Computed properties of Ag5Cu4 (P-3m1)

The starting structure is a calculated one from the Open Quantum Materials Database.

How was it computed?
Our DFT code relaxed the cell in r2SCAN, with our DFT code's soft PAW datasets, plane waves to 500 eV, Gaussian smearing of 0.1 eV. A copy was also relaxed with PBEsol (our DFT code) and the machine-learned potential SevenNet-0.

Computing times, on virtual CPUs of a shared AMD EPYC server
Method | k-points | One run
r2SCAN (our DFT code) | 13×13×2 | 57 s on 1 CPU
r2SCAN (VASP) | 13×13×2 | not given
PBEsol (our DFT code) | 13×13×2 | 41 s on 1 CPU
r2SCAN+SOC (our DFT code) | 13×13×2 | 47 s on 2 CPUs
HSE06 (our DFT code) | 12×12×2 | 27 s on 8 CPUs
SevenNet-0 | n/a | under 1 s on 1 CPU
One run is the wall time to compute the 9-atom cell from scratch, at fixed geometry with those k-points, plus any analysis of its bands, orbitals and charges, which differs between methods.

The density of states is a broadened average over interpolated bands, and can be 20% or more from the value at the Fermi level itself. The k-mesh alone can make changes of about 3% in the density of states, so its trend here is hardly resolved.

What does the calculation predict?
Property | Method and value
Formation energy (eV/atom) | r2SCAN gives 0.095, PBEsol gives 0.087, SevenNet-0 gives 0.080
Volume per atom (Å³) | r2SCAN gives 14.86, PBEsol gives 14.47, SevenNet-0 gives 15.58
Bulk modulus (GPa) | PBEsol gives 134, SevenNet-0 gives 104
Density of states at E_F (states/eV per atom) | r2SCAN gives 0.27, PBEsol gives 0.28
Highest phonon at Γ (cm⁻¹) | PBEsol gives 258, SevenNet-0 gives 248

It has no band gap in r2SCAN. It has none in HSE06 either.

What is known of its stability?
At 0 K, PBEsol finds no imaginary vibration at the zone centre. In r2SCAN it is unstable against its elements.

Where are the atoms?
The crystal is trigonal (P-3m1). Its primitive cell in extended XYZ format, in Å:
9
Lattice="2.7939 0 0 -1.397 2.4196 0 0 0 19.7846" pbc="T T T"
Cu 0 0 7.068
Cu 0 0 12.717
Cu 0 1.613 8.95
Cu 1.397 0.807 10.835
Ag 0 0 0
Ag 0 1.613 2.445
Ag 1.397 0.807 17.34
Ag 0 1.613 14.891
Ag 1.397 0.807 4.894